Relaxed structures: Rb2SnCd2Te4

In Rb2SnCd2Te4, every Rb atom was replaced by Na, K or Cs. Each began in the structure of Rb2SnCd2Te4, and the atoms and the lattice relaxed within its symmetry.

Rb2SnCd2Te4 (C2/m), relaxed in LDA (VASP):
{"group": "C2/m", "cell": {"a": 16.696, "b": 4.542, "c": 8.453, "beta": 109.3}, "sites": [["Cd", "4i", 0.1703, 0.5, 0.9766], ["Rb", "4i", 0.1272, 0, 0.5595], ["Sn", "2a", 0, 0, 0], ["Te", "4i", 0.0107, 0.5, 0.7464], ["Te", "4i", 0.2022, 0, 0.1907]]}

Na2SnCd2Te4 (C2/m), unstable to distortion according to a learned potential, relaxed in PBEsol (our DFT code):
{"group": "C2/m", "cell": {"a": 16.662, "b": 4.441, "c": 8.421, "beta": 116.99}, "sites": [["Cd", "4i", 0.1725, 0.5, 0.9761], ["Na", "4i", 0.1151, 0, 0.572], ["Sn", "2a", 0, 0, 0], ["Te", "4i", 0.006, 0.5, 0.2734], ["Te", "4i", 0.2177, 0, 0.2167]]}

Na2SnCd2Te4 (C2/m), unstable to distortion according to a learned potential, relaxed in LDA (VASP):
{"group": "C2/m", "cell": {"a": 16.49, "b": 4.391, "c": 8.315, "beta": 118.03}, "sites": [["Cd", "4i", 0.1734, 0.5, 0.9759], ["Na", "4i", 0.1148, 0, 0.575], ["Sn", "2a", 0, 0, 0], ["Te", "4i", 0.0087, 0.5, 0.2769], ["Te", "4i", 0.2195, 0, 0.2219]]}

Na2SnCd2Te4 (C2/m), unstable to distortion according to a learned potential, relaxed in r2SCAN+SOC (our DFT code):
{"group": "C2/m", "cell": {"a": 17.087, "b": 4.506, "c": 8.694, "beta": 118.86}, "sites": [["Cd", "4i", 0.1698, 0.5, 0.9705], ["Na", "4i", 0.119, 0, 0.555], ["Sn", "2a", 0, 0, 0], ["Te", "4i", 0.0099, 0.5, 0.272], ["Te", "4i", 0.2209, 0, 0.2094]]}

Na2SnCd2Te4 (C2/m), unstable to distortion according to a learned potential, relaxed in HSE06 (our DFT code):
{"group": "C2/m", "cell": {"a": 17.12, "b": 4.512, "c": 8.722, "beta": 119.11}, "sites": [["Cd", "4i", 0.1689, 0.5, 0.9691], ["Na", "4i", 0.1188, 0, 0.552], ["Sn", "2a", 0, 0, 0], ["Te", "4i", 0.0112, 0.5, 0.2707], ["Te", "4i", 0.2208, 0, 0.2062]]}

K2SnCd2Te4 (C2/m), relaxed in LDA (VASP):
{"group": "C2/m", "cell": {"a": 16.546, "b": 4.493, "c": 8.296, "beta": 109.96}, "sites": [["Cd", "4i", 0.1719, 0.5, 0.9801], ["K", "4i", 0.1249, 0, 0.5591], ["Sn", "2a", 0, 0, 0], ["Te", "4i", 0.0106, 0.5, 0.74], ["Te", "4i", 0.2048, 0, 0.2023]]}

K2SnCd2Te4 (C2/m), relaxed in HSE06 (our DFT code):
{"group": "C2/m", "cell": {"a": 17.113, "b": 4.615, "c": 8.594, "beta": 109.49}, "sites": [["Cd", "4i", 0.1701, 0.5, 0.9801], ["K", "4i", 0.1231, 0, 0.5518], ["Sn", "2a", 0, 0, 0], ["Te", "4i", 0.0129, 0.5, 0.7484], ["Te", "4i", 0.2049, 0, 0.1927]]}

Cs2SnCd2Te4 (C2/m), relaxed in LDA (VASP):
{"group": "C2/m", "cell": {"a": 16.832, "b": 4.591, "c": 8.687, "beta": 108.65}, "sites": [["Cd", "4i", 0.1691, 0.5, 0.9736], ["Cs", "4i", 0.129, 0, 0.5597], ["Sn", "2a", 0, 0, 0], ["Te", "4i", 0.0105, 0.5, 0.755], ["Te", "4i", 0.1995, 0, 0.178]]}

Cs2SnCd2Te4 (C2/m), held on the lattice of Rb2SnCd2Te4, relaxed in r2SCAN (our DFT code):
{"group": "C2/m", "cell": {"a": 17.247, "b": 4.661, "c": 8.753, "beta": 109.29}, "sites": [["Cd", "4i", 0.1688, 0.5, 0.974], ["Cs", "4i", 0.129, 0, 0.5568], ["Sn", "2a", 0, 0, 0], ["Te", "4i", 0.0115, 0.5, 0.7562], ["Te", "4i", 0.2008, 0, 0.1777]]}

Cs2SnCd2Te4 (C2/m), held on the lattice of Rb2SnCd2Te4, relaxed in PBEsol (our DFT code):
{"group": "C2/m", "cell": {"a": 16.908, "b": 4.6, "c": 8.602, "beta": 108.97}, "sites": [["Cd", "4i", 0.1685, 0.5, 0.9732], ["Cs", "4i", 0.1295, 0, 0.5611], ["Sn", "2a", 0, 0, 0], ["Te", "4i", 0.0094, 0.5, 0.7525], ["Te", "4i", 0.1998, 0, 0.18]]}

Cs2SnCd2Te4 (C2/m), held on the lattice of Rb2SnCd2Te4, relaxed in LDA (VASP):
{"group": "C2/m", "cell": {"a": 16.696, "b": 4.542, "c": 8.453, "beta": 109.3}, "sites": [["Cd", "4i", 0.1694, 0.5, 0.9734], ["Cs", "4i", 0.1295, 0, 0.5625], ["Sn", "2a", 0, 0, 0], ["Te", "4i", 0.0087, 0.5, 0.7498], ["Te", "4i", 0.2, 0, 0.1839]]}

Cs2SnCd2Te4 (C2/m), held on the lattice of Rb2SnCd2Te4, relaxed in r2SCAN+SOC (our DFT code):
{"group": "C2/m", "cell": {"a": 17.25, "b": 4.661, "c": 8.754, "beta": 109.3}, "sites": [["Cd", "4i", 0.1688, 0.5, 0.9741], ["Cs", "4i", 0.1291, 0, 0.5569], ["Sn", "2a", 0, 0, 0], ["Te", "4i", 0.0115, 0.5, 0.7561], ["Te", "4i", 0.2008, 0, 0.1778]]}

Cs2SnCd2Te4 (C2/m), held on the lattice of Rb2SnCd2Te4, relaxed in HSE06 (our DFT code):
{"group": "C2/m", "cell": {"a": 17.261, "b": 4.661, "c": 8.772, "beta": 108.95}, "sites": [["Cd", "4i", 0.1686, 0.5, 0.9748], ["Cs", "4i", 0.1287, 0, 0.5553], ["Sn", "2a", 0, 0, 0], ["Te", "4i", 0.012, 0.5, 0.7577], ["Te", "4i", 0.2009, 0, 0.1768]]}
